Crystal record: Hf2CSi (Imm2)

The starting structure is that of TiSi (Pmm2), with Ti replaced by Hf and half of the Si replaced by C in one ordered arrangement.

The geometry is from r2SCAN (VASP, 520 eV cutoff) under symmetry constraints. Values from the machine-learned potential SevenNet-0 follow a separate relaxation.

Computing times, on virtual CPUs of a shared Intel Xeon server
Method | k-points | One run
r2SCAN (VASP) | 14×14×14 | not given
r2SCAN (GPAW) | 14×14×14 | 8 min on 4 CPUs
SevenNet-0 | n/a | under 1 s on 1 CPU
One run is the wall time to compute the 4-atom cell from scratch, at fixed geometry with those k-points, plus any analysis of its bands, orbitals and charges, which differs between methods.

The formation energy's elemental references include diamond-cubic C. The Fermi velocity is from interpolated bands, which at times puts it 10 to 20% too low. The density of states is a broadened average over interpolated bands, and can be 20% or more from the value at the Fermi level itself.

Formation energy (eV/atom): r2SCAN gives −0.338, SevenNet-0 gives −0.429
Volume per atom (Å³): r2SCAN gives 14.52, SevenNet-0 gives 14.68
Bulk modulus (GPa): SevenNet-0 gives 149
Density of states at E_F (states/eV per atom): r2SCAN gives 0.68
Mean Fermi velocity (10⁵ m/s): r2SCAN gives 3.4

It has no band gap in r2SCAN, and the states at the Fermi level are mainly Hf d.

At 0 K, SevenNet-0 finds no imaginary vibration in a supercell of 32 atoms.

The crystal is orthorhombic (Imm2). Its primitive cell in fractional coordinates:
a, b, c = 4.775, 4.775, 4.775 Å; α, β, γ = 142.04°, 75.51°, 117.5°
C 0.52 0.27 0.25
Si 0.2564 0.5064 0.75
Hf 0.5638 0.0103 0.5535
Hf 0.9568 0.0103 0.9465